Relaxed structures: SiO2

One point defect at a time was put into SiO2: O vacancy (site 1 of 3); Si vacancy (site 2 of 2). The perfect cell has 36 atoms. Its lattice was held, and the atoms relaxed.

SiO2 (P43212), relaxed in r2SCAN:
{"group": "P4_32_12", "cell": {"a": 7.493, "c": 9.097}, "sites": [["O", "8b", 0.0348, 0.3841, 0.3657], ["O", "8b", 0.1098, 0.8669, 0.0322], ["O", "8b", 0.1392, 0.1844, 0.1434], ["Si", "4a", 0.0751, 0.0751, 0], ["Si", "8b", 0.1262, 0.6643, 0.9755]]}

A neutral O vacancy (site 1 of 3) in SiO2 (P43212), 36-atom cell, relaxed in HSE06:
35
Lattice="7.4961 0 0 0 7.4961 0 0 0 9.1047" pbc="T T T"
Si 0.499 0.544 0.143
Si 4.872 0.946 0.272
O 0.769 6.449 0.272
O 4.508 2.399 0.897
O 0.795 3.932 1.036
O 4.492 7.288 1.326
O 0.923 1.32 1.505
O 4.399 4.784 2.033
Si 1.062 2.8 2.2
Si 4.183 3.201 2.267
Si 4.66 6.282 2.563
O 2.626 2.946 2.702
O 6.153 6.425 3.172
O 5.277 2.714 3.364
O 3.608 6.679 3.71
Si 6.789 2.604 3.994
O 1.051 6.527 4.179
Si 7.014 6.955 4.435
O 6.92 1.073 4.564
Si 2.508 6.527 4.866
O 6.823 3.624 5.275
O 2.723 5.133 5.646
O 6.495 6.201 5.782
O 2.626 0.271 5.878
Si 6.401 4.704 6.426
O 2.948 2.732 6.649
Si 3.281 4.287 6.903
O 4.891 4.474 6.982
Si 2.73 1.224 7.162
O 7.407 4.586 7.692
O 3.989 0.743 8.048
O 1.36 1.135 8.016
O 2.491 4.768 8.246
Si 0.986 4.926 8.863
O 6.429 0.837 8.978

A neutral O vacancy (site 1 of 3) in SiO2 (P43212), 36-atom cell, relaxed in PBEsol:
35
Lattice="7.5118 0 0 0 7.5118 0 0 0 9.1677" pbc="T T T"
Si 0.489 0.54 0.155
Si 4.864 0.956 0.299
O 0.774 6.454 0.265
O 4.507 2.441 0.877
O 0.786 3.925 1.015
O 4.469 7.348 1.394
O 0.919 1.302 1.534
O 4.389 4.818 2.043
Si 1.056 2.805 2.201
Si 4.183 3.225 2.27
Si 4.676 6.308 2.608
O 2.623 2.957 2.716
O 6.199 6.424 3.169
O 5.281 2.722 3.369
O 3.665 6.697 3.804
Si 6.805 2.618 3.994
O 1.079 6.542 4.178
Si 7.05 6.972 4.444
O 6.944 1.082 4.574
Si 2.518 6.527 4.922
O 6.845 3.639 5.284
O 2.7 5.108 5.683
O 6.525 6.231 5.808
O 2.604 0.245 5.961
Si 6.426 4.722 6.444
O 2.977 2.716 6.702
Si 3.294 4.284 6.949
O 4.91 4.495 7.011
Si 2.724 1.214 7.241
O 7.437 4.591 7.716
O 3.978 0.71 8.137
O 1.338 1.168 8.087
O 2.517 4.773 8.307
Si 0.995 4.928 8.904
O 6.425 0.827 9.056

A neutral O vacancy (site 1 of 3) in SiO2 (P43212), 36-atom cell, relaxed in r2SCAN:
35
Lattice="7.4932 0 0 0 7.4932 0 0 0 9.0971" pbc="T T T"
Si 0.495 0.543 0.158
Si 4.859 0.949 0.269
O 0.769 6.445 0.279
O 4.486 2.411 0.874
O 0.796 3.92 1.033
O 4.467 7.301 1.334
O 0.923 1.307 1.528
O 4.387 4.789 2.025
Si 1.061 2.797 2.207
Si 4.176 3.204 2.258
Si 4.658 6.285 2.561
O 2.625 2.944 2.712
O 6.164 6.417 3.144
O 5.277 2.707 3.347
O 3.632 6.681 3.732
Si 6.789 2.602 3.984
O 1.061 6.511 4.146
Si 7.022 6.948 4.412
O 6.925 1.069 4.551
Si 2.505 6.521 4.863
O 6.82 3.62 5.268
O 2.713 5.125 5.646
O 6.501 6.201 5.766
O 2.588 0.27 5.878
Si 6.405 4.706 6.416
O 2.95 2.73 6.647
Si 3.284 4.285 6.903
O 4.895 4.479 6.977
Si 2.72 1.223 7.161
O 7.418 4.585 7.679
O 3.987 0.727 8.031
O 1.356 1.152 8.029
O 2.505 4.77 8.253
Si 0.993 4.923 8.859
O 6.422 0.838 8.984

A neutral Si vacancy (site 2 of 2) in SiO2 (P43212), 36-atom cell, spin-polarized, relaxed in HSE06:
35
Lattice="7.4961 0 0 0 7.4961 0 0 0 9.1047" pbc="T T T"
Si 0.529 0.38 0.139
Si 4.946 0.954 0.256
O 0.86 3.556 0.612
O 0.719 6.334 0.698
O 4.847 2.404 0.965
O 4.411 7.321 1.271
O 1.106 1.213 1.406
Si 1.284 2.718 1.97
O 4.629 4.807 1.987
Si 4.35 3.25 2.242
O 2.773 3 2.496
Si 4.64 6.326 2.51
O 6.093 6.656 3.144
O 0.275 2.973 3.184
O 5.156 2.775 3.569
O 3.48 6.54 3.607
Si 6.618 2.605 4.241
O 0.958 6.62 4.324
Si 6.907 7.025 4.481
O 6.784 1.103 4.789
Si 2.478 6.522 4.862
O 6.806 3.607 5.482
O 2.634 5.128 5.667
O 6.217 6.207 5.703
O 2.824 0.292 5.8
Si 6.248 4.769 6.432
O 2.644 2.742 6.74
Si 3.189 4.248 6.897
O 4.803 4.31 6.942
Si 2.718 1.174 7.142
O 7.3 5.127 7.653
O 1.373 0.734 7.921
O 4.031 0.929 8.041
O 2.869 4.905 8.374
O 6.48 0.704 8.932

A neutral Si vacancy (site 2 of 2) in SiO2 (P43212), 36-atom cell, spin-polarized, relaxed in PBEsol:
35
Lattice="7.5118 0 0 0 7.5118 0 0 0 9.1677" pbc="T T T"
O 0.656 6.192 0.087
Si 4.876 0.909 0.33
O 1.209 3.389 0.291
O 4.853 2.436 0.896
O 1.02 1.075 1.313
O 4.409 7.382 1.484
Si 1.27 2.647 1.778
O 4.595 4.805 2.037
Si 4.309 3.223 2.212
O 2.736 2.873 2.441
Si 4.676 6.299 2.66
O 0.174 3.015 2.935
O 6.169 6.582 3.255
O 5.11 2.689 3.525
O 3.574 6.429 3.838
Si 6.619 2.666 4.129
O 1.031 6.661 4.421
Si 6.987 7.086 4.567
O 6.894 1.187 4.74
Si 2.525 6.614 5.053
O 6.688 3.759 5.339
O 2.886 0.489 5.813
O 6.326 6.351 5.872
O 2.597 5.363 6.09
Si 6.304 4.843 6.505
O 2.814 2.858 6.906
Si 2.701 1.275 7.219
Si 3.211 4.392 7.237
O 4.85 4.534 7.16
O 0.023 4.792 7.629
O 1.234 0.881 7.806
O 3.857 0.793 8.25
O 2.731 4.817 8.785
O 6.375 0.586 8.966
Si 0.458 0.339 9.12

A neutral Si vacancy (site 2 of 2) in SiO2 (P43212), 36-atom cell, spin-polarized, relaxed in r2SCAN:
35
Lattice="7.4932 0 0 0 7.4932 0 0 0 9.0971" pbc="T T T"
Si 0.522 0.339 0.13
Si 4.935 0.942 0.261
O 0.88 3.518 0.528
O 0.703 6.286 0.683
O 4.849 2.406 0.946
O 4.385 7.328 1.296
O 1.109 1.193 1.388
Si 1.277 2.717 1.92
O 4.659 4.806 1.985
Si 4.346 3.25 2.224
O 2.761 3.014 2.462
Si 4.637 6.32 2.522
O 0.246 2.996 3.115
O 6.086 6.679 3.159
O 5.135 2.755 3.559
O 3.471 6.492 3.622
Si 6.614 2.629 4.209
O 0.95 6.598 4.346
Si 6.906 7.048 4.494
O 6.822 1.138 4.783
Si 2.474 6.511 4.884
O 6.802 3.664 5.429
O 2.631 5.142 5.73
O 6.192 6.251 5.725
O 2.826 0.316 5.777
Si 6.253 4.795 6.429
O 2.64 2.745 6.768
Si 3.196 4.248 6.949
O 4.818 4.308 6.957
Si 2.709 1.169 7.139
O 7.335 5.158 7.622
O 1.358 0.702 7.897
O 4.019 0.901 8.039
O 2.911 4.872 8.445
O 6.466 0.67 8.93
